Crystal record: Zn6PbS6Se (R3m)

Zn6PbS6Se was built from Cd6HgS6Se (R3m; itself made from CdS by substitution) by replacing Cd by Zn, then replacing Hg by Pb.

r2SCAN: meta-GGA DFT (our DFT code), gave the structure
HSE06: hybrid DFT (our DFT code), relaxed for itself
PBEsol: plane-wave DFT (our DFT code), relaxed for itself

Computing times, on virtual CPUs of a shared AMD EPYC server
Method | k-points | One run
r2SCAN (our DFT code) | 7×7×7 | 3 min on 1 CPU
PBEsol (our DFT code) | 7×7×7 | 2.1 min on 1 CPU
TASK (VASP) | 7×7×7 | not given
r2SCAN+rVV10 (our DFT code) | 7×7×7 | 80 s on 4 CPUs
HSE06 (our DFT code) | 4×4×4 | 79 s on 4 CPUs
Hartree-Fock (our DFT code) | 4×4×4 | 2.8 min on 4 CPUs
One run is the wall time to compute the 14-atom cell from scratch, at fixed geometry with those k-points, plus any analysis of its bands, orbitals and charges, which differs between methods. Semilocal runs correct the energies, forces and stresses of HSE06 (our DFT code) and Hartree-Fock (our DFT code) for a coarse k-mesh, and a single run's time leaves them out.

A machine-learned potential finds that this structure, once disturbed, distorts and gains at least 24 meV per atom. Spin-orbit coupling is left out of the properties listed below, though the crystal holds Pb. The formation energy's elemental references include the S8 molecule. The HSE06 k-mesh is coarse, which can put its gap about 0.1 eV off.

The crystal is trigonal (R3m). Its primitive cell in extended XYZ format, in Å:
14
Lattice="1.9374 3.3556 0 -1.9374 3.3556 0 0 -2.2371 23.3718" pbc="T T T"
S 0 4.474 21.652
S 0 2.237 13.648
S 0 4.474 10.573
S 0 0 7.496
S 0 2.237 4.419
S 0 4.474 1.34
Se 0 0 16.919
Zn 0 0 0.642
Zn 0 2.237 15.999
Zn 0 4.474 12.942
Zn 0 0 9.863
Zn 0 2.237 6.786
Zn 0 4.474 3.708
Pb 0 0 20.087

Property | r2SCAN | HSE06 | PBEsol
Band gap (eV) | 0.09 | 0.67 | 0.00
Formation energy (eV/atom) | −0.869 | −0.841 | −0.704
Volume per atom (Å³) | 21.71 | 22.11 | 21.27
Harmonic-mean electron mass (m_e) | n/a | 1.007 | n/a
Harmonic-mean hole mass (m_e) | n/a | 0.42 | n/a

Hartree-Fock typically makes a semiconductor's gap 5.9 eV too wide. Hartree-Fock in our DFT code disagrees on the band gap, giving 5.72 eV.

At 0 K, r2SCAN finds it unstable, with imaginary vibration at the zone centre (down to 26i cm⁻¹).